Relaxed structures: Co3InN

In Co3InN, a fraction x of the N atoms was replaced by C. Every composition used one cell of 10 atoms with 2 of these sites, and the atoms and the lattice relaxed.

Co3InN (Pm-3m), spin-polarized, relaxed in AM05 (VASP):
{"group": "Pm-3m", "cell": {"a": 3.784}, "sites": [["Co", "3c", 0, 0.5, 0.5], ["In", "1a", 0, 0, 0], ["N", "1b", 0.5, 0.5, 0.5]]}

Co3InN (Pm-3m), spin-polarized, relaxed in GAM (VASP):
{"group": "Pm-3m", "cell": {"a": 3.873}, "sites": [["Co", "3c", 0, 0.5, 0.5], ["In", "1a", 0, 0, 0], ["N", "1b", 0.5, 0.5, 0.5]]}

Co6In2CN (Fm-3m), spin-polarized, relaxed in AM05 (VASP):
{"group": "Fm-3m", "cell": {"a": 7.568}, "sites": [["C", "4a", 0, 0, 0], ["Co", "24e", 0, 0, 0.251], ["In", "8c", 0.25, 0.25, 0.25], ["N", "4b", 0, 0, 0.5]]}

Co6In2CN (Fm-3m), spin-polarized, relaxed in GAM (VASP):
{"group": "Fm-3m", "cell": {"a": 7.723}, "sites": [["C", "4a", 0, 0, 0], ["Co", "24e", 0, 0, 0.2488], ["In", "8c", 0.25, 0.25, 0.25], ["N", "4b", 0, 0, 0.5]]}

Co6In2CN (Fm-3m), spin-polarized, relaxed in r2SCAN+rVV10 (our DFT code):
{"group": "Fm-3m", "cell": {"a": 7.64}, "sites": [["C", "4a", 0, 0, 0], ["Co", "24e", 0, 0, 0.2505], ["In", "8c", 0.25, 0.25, 0.25], ["N", "4b", 0, 0, 0.5]]}

Co3InC (Pm-3m), relaxed in AM05 (VASP):
{"group": "Pm-3m", "cell": {"a": 3.774}, "sites": [["C", "1b", 0.5, 0.5, 0.5], ["Co", "3c", 0, 0.5, 0.5], ["In", "1a", 0, 0, 0]]}

Co3InC (Pm-3m), relaxed in r2SCAN+rVV10 (our DFT code) (doubtful: a missing or small moment may come from starting with too little spin, or none):
{"group": "Pm-3m", "cell": {"a": 3.782}, "sites": [["C", "1b", 0.5, 0.5, 0.5], ["Co", "3c", 0, 0.5, 0.5], ["In", "1a", 0, 0, 0]]}
